Computed properties of LuMn2Sn2 (I4/mmm)

LuMn2Sn2 was modelled from LuMn2Ge2 (I4/mmm) by replacing Ge by Sn.

Method
The geometry is from r2SCAN (VASP, 500 eV cutoff) under symmetry constraints. Single-point runs followed with PBEsol+SOC (VASP). Values from PBEsol (VASP) and the machine-learned potential PET-OMat-S follow a separate relaxation.

Computing times, on virtual CPUs of a shared Intel Xeon server
Method | k-points | One run
r2SCAN (VASP) | 10×10×10 | not given
PBEsol (VASP) | 10×10×10 | not given
PBEsol+SOC (VASP) | 10×10×10 | not given
LAK (VASP) | 10×10×10 | not given
SCAN+rVV10 (VASP) | 10×10×10 | not given
PET-OMat-S | n/a | under 1 s on 1 CPU
PBEsol+DMFT (w2dynamics) | 10×10×10 | 6.8 min on 8 CPUs
One run is the wall time to compute the 5-atom cell from scratch, at fixed geometry with those k-points, plus any analysis of its bands, orbitals and charges, which differs between methods. DMFT's k-points and times are for primitive cells, which can have fewer atoms, and one run covers its bands and all the iterations of its loop.

r2SCAN tends to overstate a metal's moments. The formation energy's elemental references include antiferromagnetic fcc Mn. The density of states is a broadened average over interpolated bands, and can be 20% or more from the value at the Fermi level itself. Bulk LuMn2Sn2 was computed with parallel spins. At its relaxed geometry under PBEsol, the lower of two antiparallel starts ends about 25 meV per magnetic atom lower, so the moment, gap and stability given are not the ground state's. That test may not hold for r2SCAN, which finds much larger moments.

Structure
The crystal is tetragonal, I4/mmm (No. 139), with a = 4.252 Å, c = 12.158 Å. Its sites are Mn 4d (0, 1/2, 1/4); Sn 4e (0, 0, 0.3869); Lu 2a (0, 0, 0).

Properties
Property | Method and value
Formation energy (eV/atom) | r2SCAN gives −0.236, PBEsol gives −0.072, PET-OMat-S gives −0.087
Spin moment per atom (μB) | r2SCAN gives 1.55, PBEsol gives 0.92, PBEsol+SOC gives 1.35
Volume per atom (Å³) | r2SCAN gives 21.98, PBEsol gives 19.31, PET-OMat-S gives 20.31
Bulk modulus (GPa) | PET-OMat-S gives 62
Density of states at E_F (states/eV per atom) | r2SCAN gives 0.48, PBEsol gives 0.65, PBEsol+SOC gives 0.98

It has no band gap in r2SCAN, and the states at the Fermi level are mainly Mn d. Dynamical mean-field theory (PBEsol+DMFT in w2dynamics; U = 6 eV and J = 0.76 eV on Mn d; no 4f states) describes the paramagnet at 600 K. Such results depend on U and J. The paramagnet is a bad metal, in which d electrons of Mn scatter too strongly to form quasiparticles, so it has no mass enhancement. It has unscreened d moments of up to 3.5 μB.

Stability
At 0 K, PET-OMat-S finds no imaginary vibration in a supercell of 40 atoms.